Relaxed structures: Y6ScAlN8

One point defect at a time was put into Y6ScAlN8: Y vacancy (site 1 of 3); Y vacancy (site 3 of 3); N interstitial. The perfect cell has 48 atoms. Its lattice was held, and the atoms relaxed.

A neutral Y vacancy (site 1 of 3) in Y6ScAlN8 (R-3m), 48-atom cell, spin-polarized, relaxed in r2SCAN:
47
Lattice="5.0548 -2.9184 0 -5.0548 -2.9184 0 0 1.9456 -21.863" pbc="T T T"
Al 0 -3.891 -21.852
N -1.681 -2.92 -20.767
N 1.681 -2.92 -20.767
N 0 0.005 -20.767
Y -3.356 -1.953 -19.34
Y 3.356 -1.953 -19.34
Y 0 -1.93 -19.34
N -1.685 -0.972 -17.961
N 1.685 -0.972 -17.961
N 0 -3.891 -17.922
Y -1.658 -2.934 -16.443
Y 1.658 -2.934 -16.443
Y 0 0.031 -16.443
N -3.245 -2.018 -15.16
N 3.245 -2.018 -15.16
N 0 -1.801 -15.16
Y -1.685 -0.973 -13.606
Y 1.685 -0.973 -13.606
N -1.819 -2.841 -12.097
N 1.819 -2.841 -12.097
N 0 -0.154 -12.097
Sc 0 -1.999 -10.996
Sc -3.416 -1.919 -10.996
Sc 3.416 -1.919 -10.996
N 0 -3.891 -9.674
N -1.685 -0.973 -9.592
N 1.685 -0.973 -9.592
Y -1.695 -2.913 -8.269
Y 1.695 -2.913 -8.269
Y 0 -0.012 -8.269
N -3.372 -1.945 -6.784
N 0 -1.948 -6.784
N 3.372 -1.945 -6.784
Y 0 -3.891 -5.393
Y -1.685 -0.973 -5.387
Y 1.685 -0.973 -5.387
N -1.686 -2.918 -3.932
N 1.686 -2.918 -3.932
N 0 -0.001 -3.931
Y -3.371 -1.946 -2.513
Y 0 -1.945 -2.512
Y 3.371 -1.946 -2.513
N 0 -3.888 -1.105
N -1.688 -0.975 -1.105
N 1.688 -0.975 -1.105
Al -1.686 -2.918 -0.002
Al 1.686 -2.918 -0.002

A neutral Y vacancy (site 3 of 3) in Y6ScAlN8 (R-3m), 48-atom cell, spin-polarized, relaxed in r2SCAN:
47
Lattice="5.0548 -2.9184 0 -5.0548 -2.9184 0 0 1.9456 -21.863" pbc="T T T"
Al 1.685 -1.13 -21.829
Al -1.929 -1.128 -21.719
Al 0.244 1.791 -21.719
N -0.053 -0.146 -20.96
N 3.423 -0.146 -20.96
N 1.685 -2.927 -20.84
Y 0.023 -2.039 -19.305
Y 3.347 -2.039 -19.305
N -0.153 -3.864 -17.868
N 1.685 -1.199 -17.883
N -1.532 -0.945 -17.868
Y -1.721 -2.94 -16.562
Y 0.036 -0.021 -16.562
Y 1.685 -3.002 -16.538
N -3.37 -1.971 -15.054
N 0.004 -1.972 -15.036
N 3.366 -1.972 -15.036
Y -0.01 -3.902 -13.659
Y -1.675 -0.983 -13.659
Y 1.685 -0.997 -13.659
N -1.686 -2.919 -12.193
N 1.685 -2.922 -12.192
N 0.001 -0.001 -12.193
Sc -3.37 -1.932 -10.946
Sc 0 -1.933 -10.939
Sc 3.369 -1.933 -10.939
N -0.001 -3.862 -9.651
N -1.684 -0.943 -9.651
N 1.685 -0.945 -9.651
Y -1.686 -2.877 -8.231
Y 1.685 -2.878 -8.232
Y 0.001 0.042 -8.231
N -3.37 -1.891 -6.796
N -0.001 -1.892 -6.794
N 3.371 -1.892 -6.794
Y -0.001 -3.821 -5.356
Y -1.684 -0.903 -5.356
Y 1.685 -0.913 -5.353
N -1.687 -2.841 -3.93
N 1.685 -2.836 -3.94
N 0.002 0.077 -3.93
Y -3.37 -1.861 -2.528
Y -0.016 -1.863 -2.45
Y 3.385 -1.863 -2.45
N 0.061 -3.793 -1.158
N 3.309 -3.793 -1.158
N 1.685 -0.887 -1.084

A neutral Y vacancy (site 3 of 3) in Y6ScAlN8 (R-3m), 48-atom cell, spin-polarized, relaxed in PBEsol (doubtful):
47
Lattice="5.0228 -2.8999 0 -5.0228 -2.8999 0 0 1.9333 -21.6922" pbc="T T T"
Al -4.898 -1.035 -21.584
Al -1.799 -1.035 -21.584
Al 1.674 -0.831 -21.587
N -1.586 -2.951 -20.755
N 1.674 -2.797 -20.75
N -0.088 -0.051 -20.755
Y 0 -1.933 -19.192
Y 3.348 -1.933 -19.192
N -0.143 -3.784 -17.732
N 1.674 -1.131 -17.732
N -1.531 -0.884 -17.732
Y -1.709 -2.88 -16.435
Y 1.674 -2.939 -16.434
Y 0.035 0.02 -16.435
N -3.349 -1.933 -14.938
N 0 -1.933 -14.92
N 3.348 -1.933 -14.92
Y -0.009 -3.861 -13.555
Y -1.665 -0.961 -13.555
Y 1.674 -0.977 -13.554
N -1.676 -2.899 -12.098
N 1.674 -2.901 -12.098
N 0.001 0.001 -12.098
Sc -3.349 -1.933 -10.859
Sc 0 -1.933 -10.852
Sc 3.349 -1.933 -10.852
N -0.001 -3.866 -9.58
N -1.673 -0.966 -9.58
N 1.674 -0.968 -9.58
Y -1.675 -2.9 -8.16
Y 1.674 -2.9 -8.16
Y 0 0 -8.16
N -3.349 -1.932 -6.744
N -0.001 -1.934 -6.743
N 3.35 -1.934 -6.743
Y 0 -3.866 -5.3
Y -1.674 -0.966 -5.3
Y 1.674 -0.967 -5.297
N -1.679 -2.903 -3.903
N 1.674 -2.894 -3.903
N 0.005 -0.003 -3.903
Y -3.349 -1.924 -2.437
Y -0.009 -1.938 -2.434
Y 3.357 -1.938 -2.434
N 0.002 -3.868 -1.17
N -1.676 -0.968 -1.17
N 1.674 -0.966 -1.042

A neutral N interstitial in Y6ScAlN8 (R-3m), 48-atom cell, relaxed in r2SCAN:
49
Lattice="5.0548 -2.9184 0 -5.0548 -2.9184 0 0 1.9456 -21.863" pbc="T T T"
Al 4.384 -1.265 -21.817
N 1.713 -1.96 -20.827
N -1.486 -2.881 -20.687
N -3.009 -0.306 -20.686
N -0.036 0.201 -20.735
Y -3.276 -2.098 -19.241
Y 0.091 -2.04 -19.207
Y 3.447 -2.018 -19.15
N 0.099 -3.967 -17.831
N -1.6 -1.043 -17.824
N 1.759 -1.041 -17.78
Y -1.616 -2.978 -16.378
Y 1.751 -2.992 -16.385
Y 0.071 -0.068 -16.385
N -3.306 -2.007 -14.989
N 0.061 -2.01 -14.988
N 3.434 -2.006 -14.989
Y 0.048 -3.946 -13.562
Y -1.636 -1.026 -13.562
Y 1.733 -1.028 -13.563
N -1.643 -2.968 -12.172
N 1.727 -2.967 -12.173
N 0.042 -0.05 -12.172
Sc -3.343 -1.987 -10.909
Sc 0.026 -1.987 -10.91
Sc 3.397 -1.987 -10.909
N 0.017 -3.926 -9.666
N -1.668 -1.008 -9.667
N 1.702 -1.007 -9.666
Y -1.677 -2.949 -8.255
Y 1.689 -2.945 -8.255
Y 0.005 -0.03 -8.254
N -0.005 -1.967 -6.851
N -3.372 -1.967 -6.848
N 3.367 -1.969 -6.85
Y -0.009 -3.913 -5.428
Y -1.715 -0.994 -5.44
Y 1.672 -0.982 -5.428
N -1.72 -2.925 -4.029
N 1.66 -2.939 -4.025
N -0.01 0.001 -4.027
Y -0.067 -1.935 -2.695
Y 3.331 -1.978 -2.646
Y -3.421 -1.954 -2.46
N -1.676 -0.975 -1.348
N -0.155 -3.76 -1.184
N 1.703 -1.095 -1.181
Al -1.787 -3.35 -0.06
Al 1.086 -2.629 -0.145

A neutral N interstitial in Y6ScAlN8 (R-3m), 48-atom cell, relaxed in PBEsol:
49
Lattice="5.0228 -2.8999 0 -5.0228 -2.8999 0 0 1.9333 -21.6922" pbc="T T T"
Al 4.473 -1.208 -21.684
N 1.709 -1.943 -20.644
N -0.059 0.143 -20.602
N -1.482 -2.861 -20.534
N -3.038 -0.3 -20.496
Y -3.253 -2.096 -19.097
Y 0.087 -2.03 -19.048
Y 3.441 -2.004 -19.008
N 0.095 -3.954 -17.69
N -1.594 -1.045 -17.69
N 1.747 -1.044 -17.645
Y -1.609 -2.965 -16.252
Y 1.739 -2.979 -16.261
Y 0.068 -0.071 -16.259
N -3.289 -2.003 -14.872
N 0.057 -2.006 -14.871
N 3.409 -2.002 -14.871
Y 0.043 -3.924 -13.458
Y -1.63 -1.023 -13.458
Y 1.718 -1.025 -13.459
N -1.638 -2.955 -12.072
N 1.711 -2.954 -12.073
N 0.037 -0.055 -12.072
Sc -3.328 -1.977 -10.827
Sc 0.02 -1.977 -10.827
Sc 3.369 -1.977 -10.827
N 0.01 -3.905 -9.588
N -1.665 -1.005 -9.589
N 1.684 -1.005 -9.588
Y -1.675 -2.932 -8.195
Y 1.671 -2.929 -8.195
Y -0.003 -0.032 -8.194
N -3.36 -1.956 -6.788
N -0.013 -1.956 -6.791
N 3.337 -1.958 -6.79
Y -0.02 -3.889 -5.389
Y -1.711 -0.986 -5.4
Y 1.653 -0.978 -5.39
N -1.716 -2.908 -3.987
N 1.641 -2.915 -3.985
N -0.026 -0.001 -3.987
Y -0.074 -1.925 -2.671
Y 3.3 -1.958 -2.612
Y -3.404 -1.942 -2.465
N -1.69 -0.976 -1.302
N -0.119 -3.769 -1.178
N 1.666 -1.031 -1.172
Al 1.177 -2.61 -0.17
Al -1.693 -3.217 -0.04
